Mn2SO4 (P2/c)

This crystal was built from Zn2SO4 (P2/c; itself made from Hg2SO4 by substitution) by replacing Zn by Mn.

We optimised the atoms and lattice with plane-wave PBE in Quantum ESPRESSO, keeping the symmetry.

Computing times, on virtual CPUs of a shared server
Method | k-points | One run
PBE (Quantum ESPRESSO) | 5×7×4 | 4.3 min on 16 CPUs
One run is the wall time to compute the 14-atom cell from scratch, at fixed geometry with those k-points, plus any analysis of its bands, orbitals and charges, which differs between methods.

The formation energy's elemental references include antiferromagnetic fcc Mn and the S8 molecule. The spins were started parallel, and another order may lie lower.

data_Mn2SO4
_symmetry_space_group_name_H-M 'P2/c'
_symmetry_Int_Tables_number 13
_cell_length_a 5.843
_cell_length_b 4.653
_cell_length_c 8.552
_cell_angle_alpha 90
_cell_angle_beta 95.27
_cell_angle_gamma 90
loop_
_atom_site_label
_atom_site_fract_x
_atom_site_fract_y
_atom_site_fract_z
O1 0.515 0.2122 0.109
O2 0.2887 0.5849 0.226
S1 0.5 0.407 0.25
Mn1 0.2142 0.1001 0.5436

S has 4 O at 1.49 to 1.52 Å.

Band gap (eV): PBE gives 0.37
Formation energy (eV/atom): PBE gives −0.845
Spin moment per atom (μB): PBE gives 1.43
Volume per atom (Å³): PBE gives 16.54
Harmonic-mean hole mass (m_e): PBE gives 0.57

In PBE the conduction edge is mainly Mn d. The machine-learned potential SevenNet-l3i5 has no result, as it relaxes the crystal to another structure.